Relaxed structures: Hf3ZrN2

In Hf3ZrN2, one N atom in 12 (next to 6 Hf) was replaced by O or F. All runs used one cell of 36 atoms, in which the atoms and the lattice relaxed.

Hf3ZrN2 (P-3m1), relaxed in optPBE-vdW (VASP):
{"group": "P-3m1", "cell": {"a": 6.497, "c": 5.214}, "sites": [["Hf", "6i", 0.1674, 0.3348, 0.2431], ["N", "1a", 0, 0, 0], ["N", "3e", 0, 0.5, 0], ["Zr", "2d", "1/3", "2/3", 0.7414]]}

Hf3ZrN2 (P-3m1), relaxed in r2SCAN+rVV10 (our DFT code):
{"group": "P-3m1", "cell": {"a": 6.458, "c": 5.179}, "sites": [["Hf", "6i", 0.1674, 0.3348, 0.2425], ["N", "1a", 0, 0, 0], ["N", "3e", 0, 0.5, 0], ["Zr", "2d", "1/3", "2/3", 0.742]]}

Hf3ZrN2 (P-3m1), relaxed in HSE06 (our DFT code):
{"group": "P-3m1", "cell": {"a": 6.483, "c": 5.184}, "sites": [["Hf", "6i", 0.1678, 0.3357, 0.759], ["N", "1a", 0, 0, 0], ["N", "3e", 0, 0.5, 0], ["Zr", "2d", "1/3", "2/3", 0.2551]]}

O substituting for N (next to 6 Hf) in Hf3ZrN2 (P-3m1), 1 in 12, relaxed in r2SCAN (our DFT code):
{"group": "R-3", "cell": {"a": 11.221, "c": 15.554}, "sites": [["Hf", "18f", 0.0001, 0.1673, 0.252], ["Hf", "18f", 0.0001, 0.1703, 0.918], ["Hf", "18f", 0.0002, 0.8325, 0.4139], ["N", "6c", 0, 0, 0.3332], ["N", "9e", 0, 0.5, 0], ["N", "18f", 0.0002, 0.4999, 0.3333], ["O", "3a", 0, 0, 0], ["Zr", "18f", 0, 0.6666, 0.9142]]}

O substituting for N (next to 6 Hf) in Hf3ZrN2 (P-3m1), 1 in 12, relaxed in PBEsol (our DFT code):
{"group": "R-3", "cell": {"a": 11.154, "c": 15.426}, "sites": [["Hf", "18f", 0.0001, 0.1701, 0.9189], ["Hf", "18f", 0.0001, 0.1672, 0.2523], ["Hf", "18f", 0.0001, 0.8327, 0.4135], ["N", "6c", 0, 0, 0.3331], ["N", "9e", 0, 0.5, 0], ["N", "18f", 0.0007, 0.5002, 0.3334], ["O", "3a", 0, 0, 0], ["Zr", "18f", 0.0001, 0.6665, 0.9149]]}

O substituting for N (next to 6 Hf) in Hf3ZrN2 (P-3m1), 1 in 12, relaxed in optPBE-vdW (VASP):
{"group": "R-3", "cell": {"a": 11.262, "c": 15.62}, "sites": [["Hf", "18f", 0.0001, 0.1673, 0.2517], ["Hf", "18f", 0.0001, 0.1704, 0.9178], ["Hf", "18f", 0.0002, 0.8325, 0.4142], ["N", "6c", 0, 0, 0.3332], ["N", "9e", 0, 0.5, 0], ["N", "18f", 0.0004, 0.5, 0.3333], ["O", "3a", 0, 0, 0], ["Zr", "18f", 0.0001, 0.6665, 0.9139]]}

O substituting for N (next to 6 Hf) in Hf3ZrN2 (P-3m1), 1 in 12, relaxed in r2SCAN+rVV10 (our DFT code):
{"group": "R-3", "cell": {"a": 11.19, "c": 15.516}, "sites": [["Hf", "18f", 0.0001, 0.1673, 0.2518], ["Hf", "18f", 0.0001, 0.1701, 0.9179], ["Hf", "18f", 0.0002, 0.8325, 0.4141], ["N", "6c", 0, 0, 0.3332], ["N", "9e", 0, 0.5, 0], ["N", "18f", 0.0002, 0.4999, 0.3333], ["O", "3a", 0, 0, 0], ["Zr", "18f", 0, 0.6666, 0.9141]]}

O substituting for N (next to 6 Hf) in Hf3ZrN2 (P-3m1), 1 in 12, relaxed in HSE06 (our DFT code):
{"group": "R-3", "cell": {"a": 11.228, "c": 15.533}, "sites": [["Hf", "18f", 0.0002, 0.1676, 0.2522], ["Hf", "18f", 0.0002, 0.1707, 0.9181], ["Hf", "18f", 0.0002, 0.8322, 0.4137], ["N", "6c", 0, 0, 0.3333], ["N", "9e", 0, 0.5, 0], ["N", "18f", 0.0002, 0.4999, 0.3333], ["O", "3a", 0, 0, 0], ["Zr", "18f", 0, 0.3333, 0.7517]]}

F substituting for N (next to 6 Hf) in Hf3ZrN2 (P-3m1), 1 in 12, relaxed in r2SCAN (our DFT code):
{"group": "R-3", "cell": {"a": 11.246, "c": 15.569}, "sites": [["F", "3a", 0, 0, 0], ["Hf", "18f", 0.0006, 0.1668, 0.2518], ["Hf", "18f", 0.0009, 0.1774, 0.9144], ["Hf", "18f", 0.0013, 0.8331, 0.4143], ["N", "6c", 0, 0, 0.3335], ["N", "9e", 0, 0.5, 0], ["N", "18f", 0.0004, 0.4994, 0.3331], ["Zr", "18f", 0.0002, 0.3338, 0.7514]]}

F substituting for N (next to 6 Hf) in Hf3ZrN2 (P-3m1), 1 in 12, relaxed in PBEsol (our DFT code):
{"group": "R-3", "cell": {"a": 11.188, "c": 15.429}, "sites": [["F", "3a", 0, 0, 0], ["Hf", "18f", 0.0006, 0.1668, 0.2522], ["Hf", "18f", 0.0008, 0.1776, 0.9157], ["Hf", "18f", 0.0012, 0.8332, 0.4138], ["N", "6c", 0, 0, 0.3334], ["N", "9e", 0, 0.5, 0], ["N", "18f", 0.0015, 0.5001, 0.3331], ["Zr", "18f", 0, 0.6664, 0.2493]]}

F substituting for N (next to 6 Hf) in Hf3ZrN2 (P-3m1), 1 in 12, relaxed in optPBE-vdW (VASP):
{"group": "R-3", "cell": {"a": 11.292, "c": 15.631}, "sites": [["F", "3a", 0, 0, 0], ["Hf", "18f", 0.0006, 0.1668, 0.2515], ["Hf", "18f", 0.0009, 0.1778, 0.9142], ["Hf", "18f", 0.0013, 0.8332, 0.4146], ["N", "6c", 0, 0, 0.3335], ["N", "9e", 0, 0.5, 0], ["N", "18f", 0.0008, 0.4996, 0.3331], ["Zr", "18f", 0.0001, 0.3338, 0.7516]]}

F substituting for N (next to 6 Hf) in Hf3ZrN2 (P-3m1), 1 in 12, relaxed in r2SCAN+rVV10 (our DFT code):
{"group": "R-3", "cell": {"a": 11.215, "c": 15.528}, "sites": [["F", "3a", 0, 0, 0], ["Hf", "18f", 0.0006, 0.1668, 0.2516], ["Hf", "18f", 0.0009, 0.1771, 0.9144], ["Hf", "18f", 0.0012, 0.8331, 0.4145], ["N", "6c", 0, 0, 0.3335], ["N", "9e", 0, 0.5, 0], ["N", "18f", 0.0005, 0.4995, 0.3331], ["Zr", "18f", 0.0002, 0.3338, 0.7515]]}

F substituting for N (next to 6 Hf) in Hf3ZrN2 (P-3m1), 1 in 12, relaxed in HSE06 (our DFT code):
{"group": "R-3", "cell": {"a": 11.248, "c": 15.559}, "sites": [["F", "3a", 0, 0, 0], ["Hf", "18f", 0.0007, 0.1669, 0.2516], ["Hf", "18f", 0.0011, 0.1777, 0.914], ["Hf", "18f", 0.0014, 0.8329, 0.4143], ["N", "6c", 0, 0, 0.3335], ["N", "9e", 0, 0.5, 0], ["N", "18f", 0.0003, 0.4993, 0.3329], ["Zr", "18f", 0.0003, 0.3329, 0.0836]]}
